Crystal record: Mg6LuSc (P-6m2)

The starting structure is that of Mg3Sc (P6_3/mmc), with half of the Sc replaced by Lu in one ordered arrangement.

The geometry is from PBEsol (GPAW, 550 eV cutoff) under symmetry constraints. Single-point runs followed with r2SCAN (VASP). Values from the machine-learned potential PET-OMAD-S follow a separate relaxation.

Computing times, on virtual CPUs of a shared server
Method | k-points | One run
PBEsol (GPAW) | 7×7×8 | 3.7 min on 2 CPUs
r2SCAN (VASP) | 7×7×8 | not given
PET-OMAD-S | n/a | under 1 s on 1 CPU
One run is the wall time to compute the 8-atom cell from scratch, at fixed geometry with those k-points, plus any analysis of its bands, orbitals and charges, which differs between methods.

The density of states is a broadened average over interpolated bands, and can be 20% or more from the value at the Fermi level itself. The k-mesh alone can make changes of about 3% in the density of states, so its trend here is hardly resolved.

data_Mg6LuSc
_symmetry_space_group_name_H-M 'P-6m2'
_symmetry_Int_Tables_number 187
_cell_length_a 6.456
_cell_length_b 6.456
_cell_length_c 5.087
_cell_angle_alpha 90
_cell_angle_beta 90
_cell_angle_gamma 120
loop_
_atom_site_label
_atom_site_fract_x
_atom_site_fract_y
_atom_site_fract_z
Mg1 0.1672 0.3344 0
Mg2 0.33 0.165 0.5
Sc1 0.3333 0.6667 0.5
Lu1 0.6667 0.3333 0

Property | Method and value
Formation energy (eV/atom) | PBEsol gives −0.021, PET-OMAD-S gives −0.012
Volume per atom (Å³) | PBEsol gives 22.95, PET-OMAD-S gives 22.91
Bulk modulus (GPa) | PET-OMAD-S gives 43
Density of states at E_F (states/eV per atom) | PBEsol gives 0.87, r2SCAN gives 0.80

It has no band gap in PBEsol, and the states at the Fermi level are mainly Sc d and Lu d.

At 0 K, PET-OMAD-S finds no imaginary vibration in a supercell of 64 atoms.